Relaxed structures: Sc2O3

Shear strain was applied to Sc2O3 between [001] and [110]. The strain is the decrease of the right angle between them, in hundredths of a radian. Only the atoms relaxed in the strained cells.

Sc2O3 (Ia-3), +1.12% shear strain between [001] and [110], relaxed in PBE:
{"group": "P-1", "cell": {"a": 8.523, "b": 8.568, "c": 8.568, "alpha": 109.47, "beta": 109.26, "gamma": 109.26}, "sites": [["O", "2i", 0.0102, 0.0455, 0.2731], ["O", "2i", 0.0357, 0.4901, 0.7631], ["O", "2i", 0.0452, 0.2728, 0.0097], ["O", "2i", 0.226, 0.2722, 0.7363], ["O", "2i", 0.2267, 0.4537, 0.4646], ["O", "2i", 0.2378, 0.9645, 0.5106], ["O", "2i", 0.2637, 0.7738, 0.728], ["O", "2i", 0.272, 0.7361, 0.2265], ["O", "2i", 0.2726, 0.0104, 0.0456], ["O", "2i", 0.4533, 0.4642, 0.2271], ["O", "2i", 0.4645, 0.2274, 0.4538], ["O", "2i", 0.4895, 0.763, 0.0359], ["Sc", "1b", 0, 0, 0.5], ["Sc", "1c", 0, 0.5, 0], ["Sc", "1d", 0.5, 0, 0], ["Sc", "1h", 0.5, 0.5, 0.5], ["Sc", "2i", 0.0357, 0.7502, 0.786], ["Sc", "2i", 0.2146, 0.964, 0.2501], ["Sc", "2i", 0.2491, 0.7133, 0.4636], ["Sc", "2i", 0.2499, 0.214, 0.9637], ["Sc", "2i", 0.2868, 0.5367, 0.7506], ["Sc", "2i", 0.4635, 0.2497, 0.7133]]}

Sc2O3 (Ia-3), +2.25% shear strain between [001] and [110], relaxed in PBE:
{"group": "P-1", "cell": {"a": 8.477, "b": 8.568, "c": 8.568, "alpha": 109.47, "beta": 109.04, "gamma": 109.04}, "sites": [["O", "2i", 0.01, 0.0451, 0.273], ["O", "2i", 0.0358, 0.4906, 0.7633], ["O", "2i", 0.0444, 0.2723, 0.0091], ["O", "2i", 0.2252, 0.2719, 0.7355], ["O", "2i", 0.226, 0.4533, 0.4649], ["O", "2i", 0.2386, 0.9647, 0.5108], ["O", "2i", 0.2645, 0.7743, 0.7286], ["O", "2i", 0.2713, 0.7353, 0.2263], ["O", "2i", 0.2719, 0.0105, 0.0454], ["O", "2i", 0.4526, 0.4641, 0.2269], ["O", "2i", 0.4647, 0.2274, 0.4535], ["O", "2i", 0.4893, 0.7631, 0.0362], ["Sc", "1b", 0, 0, 0.5], ["Sc", "1c", 0, 0.5, 0], ["Sc", "1d", 0.5, 0, 0], ["Sc", "1h", 0.5, 0.5, 0.5], ["Sc", "2i", 0.0352, 0.7503, 0.7859], ["Sc", "2i", 0.2154, 0.9641, 0.2502], ["Sc", "2i", 0.2481, 0.7127, 0.4633], ["Sc", "2i", 0.2498, 0.2141, 0.9635], ["Sc", "2i", 0.2875, 0.5373, 0.7512], ["Sc", "2i", 0.4632, 0.2494, 0.7127]]}

Sc2O3 (Ia-3), +3.38% shear strain between [001] and [110], relaxed in PBE:
{"group": "P-1", "cell": {"a": 8.432, "b": 8.569, "c": 8.569, "alpha": 109.46, "beta": 108.82, "gamma": 108.82}, "sites": [["O", "2i", 0.0099, 0.0448, 0.2729], ["O", "2i", 0.0358, 0.491, 0.7634], ["O", "2i", 0.0436, 0.2719, 0.0086], ["O", "2i", 0.2245, 0.2715, 0.7348], ["O", "2i", 0.2253, 0.453, 0.4653], ["O", "2i", 0.2395, 0.9648, 0.5111], ["O", "2i", 0.2651, 0.7748, 0.7293], ["O", "2i", 0.2706, 0.7345, 0.2262], ["O", "2i", 0.2711, 0.0107, 0.0452], ["O", "2i", 0.4518, 0.4641, 0.2267], ["O", "2i", 0.4648, 0.2275, 0.4533], ["O", "2i", 0.489, 0.7631, 0.0365], ["Sc", "1b", 0, 0, 0.5], ["Sc", "1c", 0, 0.5, 0], ["Sc", "1d", 0.5, 0, 0], ["Sc", "1h", 0.5, 0.5, 0.5], ["Sc", "2i", 0.0347, 0.7504, 0.7857], ["Sc", "2i", 0.2161, 0.9642, 0.2504], ["Sc", "2i", 0.2472, 0.7122, 0.4631], ["Sc", "2i", 0.2497, 0.2141, 0.9632], ["Sc", "2i", 0.2881, 0.5379, 0.7518], ["Sc", "2i", 0.4628, 0.2491, 0.7121]]}
